Relaxed structures: In4P2AsSb

In In4P2AsSb, a fraction x of the In atoms was replaced by Al. Every composition used one cell of 8 atoms with 4 of these sites, and the atoms and the lattice relaxed.

In4P2AsSb (Pmm2), relaxed in PBE (VASP):
{"group": "Pmm2", "cell": {"a": 4.367, "b": 8.757, "c": 6.186}, "sites": [["As", "1c", 0.5, 0, 0.9998], ["In", "1a", 0, 0, 0.2506], ["In", "1b", 0, 0.5, 0.2844], ["In", "2h", 0.5, 0.2381, 0.7334], ["P", "2g", 0, 0.2427, 0.4996], ["Sb", "1d", 0.5, 0.5, 0.9992]]}

AlIn3P2AsSb (Pmm2), relaxed in PBE (VASP):
{"group": "Pmm2", "cell": {"a": 4.284, "b": 8.584, "c": 6.053}, "sites": [["Al", "1a", 0, 0, 0.2552], ["As", "1c", 0.5, 0, 0.0324], ["In", "1b", 0, 0.5, 0.2823], ["In", "2h", 0.5, 0.2269, 0.7333], ["P", "2g", 0, 0.2291, 0.4883], ["Sb", "1d", 0.5, 0.5, 0.987]]}

Al2In2P2AsSb (Pmm2), relaxed in PBE (VASP):
{"group": "Pmm2", "cell": {"a": 4.23, "b": 8.362, "c": 5.957}, "sites": [["Al", "1a", 0, 0, 0.2512], ["Al", "1b", 0, 0.5, 0.2843], ["As", "1c", 0.5, 0, 0.024], ["In", "2h", 0.5, 0.2373, 0.7315], ["P", "2g", 0, 0.2427, 0.4789], ["Sb", "1d", 0.5, 0.5, 0.0197]]}

Al2In2P2AsSb (Pmm2), relaxed in LDA (CP2K):
{"group": "Pmm2", "cell": {"a": 4.151, "b": 8.22, "c": 5.828}, "sites": [["Al", "1a", 0, 0, 0.2505], ["Al", "1b", 0, 0.5, 0.2833], ["As", "1c", 0.5, 0, 0.0238], ["In", "2h", 0.5, 0.2372, 0.7322], ["P", "2g", 0, 0.2427, 0.4795], ["Sb", "1d", 0.5, 0.5, 0.0189]]}

Al3InP2AsSb (Pmm2), relaxed in PBE (VASP):
{"group": "Pmm2", "cell": {"a": 4.125, "b": 8.277, "c": 5.86}, "sites": [["Al", "1b", 0, 0.5, 0.2898], ["Al", "2h", 0.5, 0.2456, 0.7316], ["As", "1c", 0.5, 0, 0.9675], ["In", "1a", 0, 0, 0.2481], ["P", "2g", 0, 0.2551, 0.5112], ["Sb", "1d", 0.5, 0.5, 0.0092]]}
